Relaxed structures: In3Ga5N8

In In3Ga5N8, every N atom was replaced by P or As. Each began in the structure of In3Ga5N8, and the atoms and the lattice relaxed within its symmetry.

In3Ga5P8 (Pm), relaxed in PBEsol (VASP):
{"group": "Pm", "cell": {"a": 6.5, "b": 7.891, "c": 6.846, "beta": 90.01}, "sites": [["Ga", "1a", 0.0002, 0, 0.3278], ["Ga", "2c", 0.0003, 0.2448, 0.8383], ["Ga", "2c", 0.5003, 0.2456, 0.1645], ["In", "1a", 0.4979, 0, 0.6646], ["In", "1b", 0.4979, 0.5, 0.6711], ["In", "1b", 0.9987, 0.5, 0.3291], ["P", "1a", 0.1073, 0, 0.6604], ["P", "1a", 0.6341, 0, 0.3191], ["P", "1b", 0.1092, 0.5, 0.6859], ["P", "1b", 0.6081, 0.5, 0.3179], ["P", "2c", 0.1349, 0.2366, 0.1598], ["P", "2c", 0.6378, 0.2485, 0.8493]]}

In3Ga5As8 (Pm), relaxed in PBEsol (VASP):
{"group": "Pm", "cell": {"a": 6.761, "b": 8.206, "c": 7.117, "beta": 90.0}, "sites": [["As", "1a", 0.1084, 0, 0.6608], ["As", "1a", 0.6337, 0, 0.3199], ["As", "1b", 0.11, 0.5, 0.6851], ["As", "1b", 0.6091, 0.5, 0.3184], ["As", "2c", 0.1345, 0.2375, 0.1607], ["As", "2c", 0.6372, 0.2486, 0.848], ["Ga", "1a", 0.0001, 0, 0.3283], ["Ga", "2c", 0.0004, 0.245, 0.8384], ["Ga", "2c", 0.5002, 0.2457, 0.1643], ["In", "1a", 0.4979, 0, 0.6646], ["In", "1b", 0.4977, 0.5, 0.6704], ["In", "1b", 0.9985, 0.5, 0.3298]]}
